Relaxed structures: GeSi2

Biaxial strain was applied to GeSi2 in the (001) plane. Positive strain is tensile. The atoms and the rest of the lattice relaxed, so that the only stress is the imposed one.

GeSi2 (I41/amd), +0.8% biaxial strain in the (001) plane, relaxed in r2SCAN (VASP):
{"group": "I4_1/amd", "origin": 2, "cell": {"a": 3.928, "c": 16.407}, "sites": [["Ge", "4a", 0, 0.25, 0.875], ["Si", "8e", 0, 0.25, 0.2096]]}

GeSi2 (I41/amd), +0.8% biaxial strain in the (001) plane, relaxed in PBEsol (Quantum ESPRESSO):
{"group": "I4_1/amd", "origin": 2, "cell": {"a": 3.924, "c": 16.378}, "sites": [["Ge", "4a", 0, 0.25, 0.875], ["Si", "8e", 0, 0.25, 0.2096]]}

GeSi2 (I41/amd), +0.8% biaxial strain in the (001) plane, relaxed in LDA (GPAW):
{"group": "I4_1/amd", "origin": 2, "cell": {"a": 3.906, "c": 16.297}, "sites": [["Ge", "4b", 0, 0.25, 0.375], ["Si", "8e", 0, 0.25, 0.0403]]}

GeSi2 (I41/amd), +1.6% biaxial strain in the (001) plane, relaxed in r2SCAN (VASP):
{"group": "I4_1/amd", "origin": 2, "cell": {"a": 3.959, "c": 16.317}, "sites": [["Ge", "4b", 0, 0.25, 0.375], ["Si", "8e", 0, 0.25, 0.0403]]}

GeSi2 (I41/amd), +1.6% biaxial strain in the (001) plane, relaxed in PBEsol (Quantum ESPRESSO):
{"group": "I4_1/amd", "origin": 2, "cell": {"a": 3.955, "c": 16.273}, "sites": [["Ge", "4a", 0, 0.25, 0.875], ["Si", "8e", 0, 0.25, 0.2097]]}

GeSi2 (I41/amd), +1.6% biaxial strain in the (001) plane, relaxed in LDA (GPAW):
{"group": "I4_1/amd", "origin": 2, "cell": {"a": 3.937, "c": 16.191}, "sites": [["Ge", "4b", 0, 0.25, 0.375], ["Si", "8e", 0, 0.25, 0.0403]]}

GeSi2 (I41/amd), +2.4% biaxial strain in the (001) plane, relaxed in r2SCAN (VASP):
{"group": "I4_1/amd", "origin": 2, "cell": {"a": 3.99, "c": 16.221}, "sites": [["Ge", "4b", 0, 0.25, 0.375], ["Si", "8e", 0, 0.25, 0.0403]]}

GeSi2 (I41/amd), +2.4% biaxial strain in the (001) plane, relaxed in PBEsol (Quantum ESPRESSO):
{"group": "I4_1/amd", "origin": 2, "cell": {"a": 3.986, "c": 16.166}, "sites": [["Ge", "4a", 0, 0.25, 0.875], ["Si", "8e", 0, 0.25, 0.2097]]}

GeSi2 (I41/amd), +2.4% biaxial strain in the (001) plane, relaxed in LDA (GPAW):
{"group": "I4_1/amd", "origin": 2, "cell": {"a": 3.968, "c": 16.079}, "sites": [["Ge", "4a", 0, 0.25, 0.875], ["Si", "8e", 0, 0.25, 0.2097]]}

GeSi2 (I41/amd), +2.4% biaxial strain in the (001) plane, other dimensions held, relaxed in r2SCAN (VASP):
{"group": "I4_1/amd", "origin": 2, "cell": {"a": 3.99, "c": 16.506}, "sites": [["Ge", "4b", 0, 0.25, 0.375], ["Si", "8e", 0, 0.25, 0.0403]]}

GeSi2 (I41/amd), +2.4% biaxial strain in the (001) plane, other dimensions held, relaxed in PBEsol (Quantum ESPRESSO):
{"group": "I4_1/amd", "origin": 2, "cell": {"a": 3.986, "c": 16.481}, "sites": [["Ge", "4a", 0, 0.25, 0.875], ["Si", "8e", 0, 0.25, 0.2097]]}

GeSi2 (I41/amd), +2.4% biaxial strain in the (001) plane, other dimensions held, relaxed in LDA (GPAW):
{"group": "I4_1/amd", "origin": 2, "cell": {"a": 3.968, "c": 16.403}, "sites": [["Ge", "4a", 0, 0.25, 0.875], ["Si", "8e", 0, 0.25, 0.2097]]}
